Relaxed structures: Ga4AlP5

Films of Ga4AlP5 with (11-20) faces were cut to different thicknesses. Each has the bulk's composition, and bare surfaces. Indices refer to the conventional cell of the ordered crystal (R3m). On the cubic axes of the simpler crystal in which Al and Ga aren't told apart, (11-20) is of the type {110}. The in-plane lattice was held at the bulk's, and all atoms relaxed.

Ga4AlP5 (R3m), relaxed in PBEsol (VASP):
{"group": "R3m", "cell": {"a": 3.85, "c": 47.127}, "sites": [["Al", "3a", 0, 0, 0.6], ["Ga", "3a", 0, 0, 0.0002], ["Ga", "3a", 0, 0, 0.1998], ["Ga", "3a", 0, 0, 0.4], ["Ga", "3a", 0, 0, 0.7999], ["P", "3a", 0, 0, 0.0501], ["P", "3a", 0, 0, 0.2499], ["P", "3a", 0, 0, 0.45], ["P", "3a", 0, 0, 0.6502], ["P", "3a", 0, 0, 0.8499]]}

The (11-20) surface of Ga4AlP5 (R3m), 3.8 Å film, relaxed in PBEsol (VASP):
20
Lattice="15.8653 0 0 -0.9341 6.6019 0 0 0 14.9248" pbc="T T F"
P 10.411 0.181 6.306
P 3.878 1.516 6.277
P 13.217 2.797 6.299
P 6.664 4.171 6.303
P 0.156 5.416 6.302
Ga 12.46 0.798 7.202
Ga 5.911 2.162 7.188
Ga 15.264 3.409 7.199
Ga 8.716 4.78 7.198
Al 2.179 6.128 7.226
Ga 15.731 0.108 7.726
Ga 9.183 1.479 7.727
Al 2.646 2.827 7.699
Ga 11.993 4.099 7.722
Ga 5.444 5.463 7.737
P 7.131 0.87 8.622
P 0.623 2.116 8.623
P 9.944 3.482 8.618
P 3.411 4.817 8.647
P 12.75 6.098 8.626

The (11-20) surface of Ga4AlP5 (R3m), 5.8 Å film, relaxed in PBEsol (VASP):
30
Lattice="15.8653 0 0 -0.9341 6.6019 0 0 0 16.8497" pbc="T T F"
P 10.26 0.339 6.291
P 3.734 1.663 6.296
P 13.051 2.978 6.29
P 6.527 4.299 6.294
P -0.02 5.62 6.29
Ga 12.463 0.803 6.849
Ga 15.254 3.448 6.843
Ga 8.731 4.768 6.849
Ga 5.932 2.127 6.854
Al 2.188 6.091 6.857
P 7.14 0.848 8.425
Ga 9.498 1.151 8.425
P 0.593 2.177 8.425
Al 2.963 2.457 8.425
P 9.934 3.491 8.425
Ga 12.294 3.792 8.425
P 3.395 4.807 8.425
Ga 5.759 5.112 8.425
P 12.73 6.132 8.425
Ga -0.775 6.438 8.425
Ga 12.463 0.803 10.001
Ga 5.932 2.127 9.996
Ga 15.254 3.448 10.006
Ga 8.731 4.768 10.001
Al 2.188 6.091 9.993
P 10.26 0.339 10.559
P 3.734 1.663 10.554
P 13.051 2.978 10.56
P 6.527 4.299 10.556
P -0.02 5.62 10.559

The (11-20) surface of Ga4AlP5 (R3m), 7.7 Å film, relaxed in PBEsol (VASP):
40
Lattice="15.8653 0 0 -0.9341 6.6019 0 0 0 18.7745" pbc="T T F"
P 10.259 0.336 6.28
P 3.736 1.661 6.264
P 13.052 2.973 6.277
P 6.522 4.308 6.286
P -0.024 5.616 6.279
Ga 12.425 0.84 6.949
Ga 5.891 2.175 6.949
Ga 15.216 3.483 6.944
Ga 8.691 4.807 6.951
Al 2.141 6.142 6.966
Ga 9.431 1.219 8.311
Al 2.905 2.534 8.29
Ga 12.228 3.857 8.31
Ga 5.696 5.19 8.319
Ga -0.843 6.502 8.31
P 7.094 0.901 8.469
P 0.557 2.216 8.469
P 9.891 3.534 8.472
P 3.355 4.856 8.482
P 12.688 6.172 8.476
P 10.358 0.233 10.302
P 3.822 1.555 10.292
P 13.155 2.871 10.299
P 6.627 4.202 10.306
P 0.09 5.516 10.305
Ga 12.695 0.556 10.464
Ga 6.163 1.889 10.455
Ga -0.376 3.201 10.464
Ga 8.964 4.52 10.463
Al 2.438 5.834 10.484
Ga 15.683 0.182 11.83
Ga 9.158 1.506 11.824
Al 2.608 2.841 11.809
Ga 11.958 4.141 11.825
Ga 5.424 5.476 11.826
P 6.989 1.007 12.488
P 0.443 2.315 12.496
P 9.792 3.637 12.495
P 3.269 4.962 12.511
P 12.585 6.274 12.498
